Computed properties of HfAl2F8 (C2/m)

HfAl2F8 was derived from TiGa2F8 (C2/m) by replacing Ti by Hf, then replacing Ga by Al.

GPAW relaxed the cell in PBEsol, with GPAW's PBE PAW data sets, plane waves to 600 eV, Gaussian smearing of 0.02 eV. That geometry also served for G0W0@r2SCAN (VASP). A copy was also relaxed with the machine-learned potential PET-MAD-S 1.6.

Computing times, on virtual CPUs of a shared Intel Xeon server
Method | k-points | One run
PBEsol (GPAW) | 5×5×5 | 2.6 min on 2 CPUs
r2SCAN (VASP) | 5×5×5 | not given
MGGAC (VASP) | 5×5×5 | not given
DD-RSH-CAM (VASP) | 3×3×3 | not given
HSE06 (VASP) | 3×3×3 | not given
G0W0@r2SCAN (VASP) | 2×2×2 | not given
evGW0@r2SCAN (VASP) | 2×2×2 | not given
PET-MAD-S 1.6 | n/a | under 1 s on 1 CPU
One run is the wall time to compute the 11-atom cell from scratch, at fixed geometry with those k-points, plus any analysis of its bands, orbitals and charges, which differs between methods. One run of DD-RSH-CAM (VASP) leaves out the run for its permittivity. Semilocal runs correct the energies, forces and stresses of HSE06 (VASP) for a coarse k-mesh, and a single run's time leaves them out.

The G0W0@r2SCAN gap is rough, as its basis and k-mesh aren't fully converged.

Property | PBEsol | G0W0@r2SCAN | PET-MAD-S 1.6
Band gap (eV) | 2.57 | 6.14 | n/a
Formation energy (eV/atom) | −3.259 | n/a | −3.556
Volume per atom (Å³) | 13.63 | n/a | 13.08
Bulk modulus (GPa) | 53 | n/a | n/a

In PBEsol the gap is nearly direct; the valence edge is mainly F p, Al p and Al s; the conduction edge is mainly Hf d. The self-consistent evGW0@r2SCAN in the program VASP gives a band gap of 6.73 eV.

At 0 K, PBEsol finds no imaginary vibration at the zone centre, though PET-MAD-S 1.6 finds it unstable against strain.

The crystal is monoclinic (C2/m). Its primitive cell in POSCAR format:
HfAl2F8
1.0
4.2158 -3.4295 0.0843
4.2158 3.4295 0.0843
-0.1805 0 5.1804
F Hf Al
8 1 2
Direct
0.2176 0.2176 0.8478
0.7824 0.7824 0.1522
0.3689 0.3689 0.4318
0.6311 0.6311 0.5682
0.8561 0.2801 0.2468
0.1439 0.7199 0.7532
0.7199 0.1439 0.7532
0.2801 0.8561 0.2468
0 0 0
0.4442 0.4442 0.7682
0.5558 0.5558 0.2318